Relaxed structures: TiFeCoPt

A uniaxial stress strained TiFeCoPt along [110]. Positive strain is tensile. The atoms and the rest of the lattice relaxed, so that the only stress is the imposed one.

TiFeCoPt (P4mm), +1% uniaxial strain along [110], spin-polarized, relaxed in PBE (VASP):
{"group": "Cmm2", "cell": {"a": 4.438, "b": 4.478, "c": 5.507}, "sites": [["Co", "2b", 0, 0.5, 0.7834], ["Fe", "2a", 0, 0, 0.9786], ["Pt", "2a", 0, 0, 0.497], ["Ti", "2b", 0, 0.5, 0.2411]]}

TiFeCoPt (P4mm), +2% uniaxial strain along [110], spin-polarized, relaxed in PBE (VASP):
{"group": "Cmm2", "cell": {"a": 4.441, "b": 4.523, "c": 5.479}, "sites": [["Co", "2b", 0, 0.5, 0.7829], ["Fe", "2a", 0, 0, 0.9782], ["Pt", "2a", 0, 0, 0.4965], ["Ti", "2b", 0, 0.5, 0.2424]]}

TiFeCoPt (P4mm), +3% uniaxial strain along [110], spin-polarized, relaxed in PBE (VASP):
{"group": "Cmm2", "cell": {"a": 4.444, "b": 4.567, "c": 5.453}, "sites": [["Co", "2b", 0, 0.5, 0.7826], ["Fe", "2a", 0, 0, 0.9779], ["Pt", "2a", 0, 0, 0.496], ["Ti", "2b", 0, 0.5, 0.2436]]}

TiFeCoPt (P4mm), +3% uniaxial strain along [110], other dimensions held, spin-polarized, relaxed in PBE (VASP):
{"group": "Cmm2", "cell": {"a": 4.434, "b": 4.567, "c": 5.537}, "sites": [["Co", "2b", 0, 0.5, 0.7839], ["Fe", "2a", 0, 0, 0.9773], ["Pt", "2a", 0, 0, 0.4957], ["Ti", "2b", 0, 0.5, 0.2431]]}
